Computed properties of TiNb2Cu12 (I4/m)

This crystal was built from NbAu4 (I4/m) by replacing Au by Cu, then replacing 33.3% of the Nb by Ti in an ordered pattern.

Our DFT code relaxed the cell in r2SCAN, with our DFT code's soft PAW datasets, plane waves to 500 eV, Gaussian smearing of 0.1 eV. That geometry also served for the hybrid HSE06 (our DFT code). A copy was also relaxed with the machine-learned potential PET-OMat-S.

Computing times, on virtual CPUs of a shared Intel Xeon server
Method | k-points | One run
r2SCAN (our DFT code) | 6×6×6 | 2.8 min on 2 CPUs
r2SCAN (GPAW) | 6×6×6 | not given
r2SCAN+rVV10 (our DFT code) | 6×6×6 | 3.6 min on 1 CPU
HSE06 (our DFT code) | 6×6×6 | 3.4 min on 12 CPUs
PET-OMat-S | n/a | under 1 s on 1 CPU
One run is the wall time to compute the 15-atom cell from scratch, at fixed geometry with those k-points, plus any analysis of its bands, orbitals and charges, which differs between methods.

HSE06 tends to make a metal's bands too wide and its moments too large, so a GGA is often nearer to measurement. The density of states is a broadened average over interpolated bands, and can be 20% or more from the value at the Fermi level itself.

The crystal is tetragonal, I4/m (No. 87), with a = 5.688 Å, c = 11.747 Å. Its sites are Ti 2a (0, 0, 0); Nb 4e (0, 0, 0.3339); Cu 8h (0.196, 0.409, 0), 16i (0.302, 0.087, 0.1654).

Formation energy (eV/atom): r2SCAN gives 0.054, PET-OMat-S gives 0.062
Volume per atom (Å³): r2SCAN gives 12.67, PET-OMat-S gives 13.04
Bulk modulus (GPa): PET-OMat-S gives 143
Density of states within 0.4 eV of E_F (states/eV per atom): r2SCAN gives 0.54, HSE06 gives 0.44

It has no band gap in r2SCAN, and the states at the Fermi level are mainly Nb d and Cu d. It has none in HSE06 either.

At 0 K, PET-OMat-S finds no imaginary vibration in a supercell of 60 atoms. In r2SCAN it is unstable against its elements.